Monoclinic Zr2TaMo3 from first principles

This crystal was derived from Ti2TaMo3 (P2/m; itself made from Ti by substitution) by replacing Ti by Zr.

Method
The geometry is from r2SCAN (our DFT code, 500 eV cutoff) under symmetry constraints. Values from PBEsol (our DFT code) follow a separate relaxation.

Computing times, on virtual CPUs of a shared AMD EPYC server
Method | k-points | One run
r2SCAN (our DFT code) | 12×8×5 | 85 s on 1 CPU
PBEsol (our DFT code) | 12×8×5 | 53 s on 1 CPU
LAK (VASP) | 12×8×5 | not given
MS-PBEl (VASP) | 12×8×5 | not given
HSE06 (our DFT code) | 10×7×4 | 51 s on 4 CPUs
One run is the wall time to compute the 6-atom cell from scratch, at fixed geometry with those k-points, plus any analysis of its bands, orbitals and charges, which differs between methods.

The plasma energy is the unscreened one, from the bands' slopes on the Fermi surface, which was sampled on a fine grid of its own, and not on the k-mesh. It is not the plasmon's energy, which is shifted by transitions between bands. Among metals that have been measured, Drude fits to optical data mostly come within 10% of such values for simple and noble metals. They are up to about 40% lower for transition metals and their compounds, and lower still for strongly correlated ones. The mean over directions is a root mean square. Spin-orbit coupling can matter with Ta: in tests on metals with 5d elements, it lowered the plasma energy by 5% typically and 17% at most. The resistivity is only the part that phonons cause in a perfect, ordered crystal, by the Boltzmann equation with harmonic phonons and no thermal expansion. In tests, half of 74 compounds measured 1.1 to 2 times r2SCAN's value, or 1.2 to 2.1 times PBEsol's, in part from their defects. A quarter measured more, carbides often several times as much, and a few about a third less than was computed. Spin-orbit coupling is left out, and can matter with Ta: in tests with Ta, W, Re, Ir and Pt, leaving it out put the resistivity 4 to 36% low. With a mean free path under about 3 nm a real metal's resistivity begins to saturate. That is left out, and may be why PBEsol puts titanium's and vanadium's about 25% high. Vanadium's is 60% high in r2SCAN, which makes its coupling too strong. The mean over directions is the inverse of the mean conductivity, and is near a polycrystal's value.

Structure
The crystal is monoclinic, P2/m (No. 10), with a = 2.925 Å, b = 4.441 Å, c = 8.254 Å, β = 92.1°. Its sites are Zr 2n (0.333, 1/2, 0.171); Mo 2m (0.330, 0, 0.660), 1a (0, 0, 0); Ta 1f (0, 1/2, 1/2).

Properties
Formation energy (eV/atom): r2SCAN gives 0.080, PBEsol gives 0.051
Volume per atom (Å³): r2SCAN gives 17.86, PBEsol gives 17.36
Resistivity from phonons at 300 K (mean over directions), in μΩ cm: r2SCAN gives 25.38, PBEsol gives 20.30
Drude plasma energy (mean over directions), in eV: r2SCAN gives 6.63, PBEsol gives 6.86

It has no band gap in r2SCAN, and the states at the Fermi level are mainly Mo d and Zr d. It has none in HSE06 either.

Stability
At 0 K, r2SCAN finds no imaginary vibration in a supercell of 180 atoms, though the machine-learned potential SevenNet-0 finds almost no stiffness against one strain. In r2SCAN it is unstable against its elements.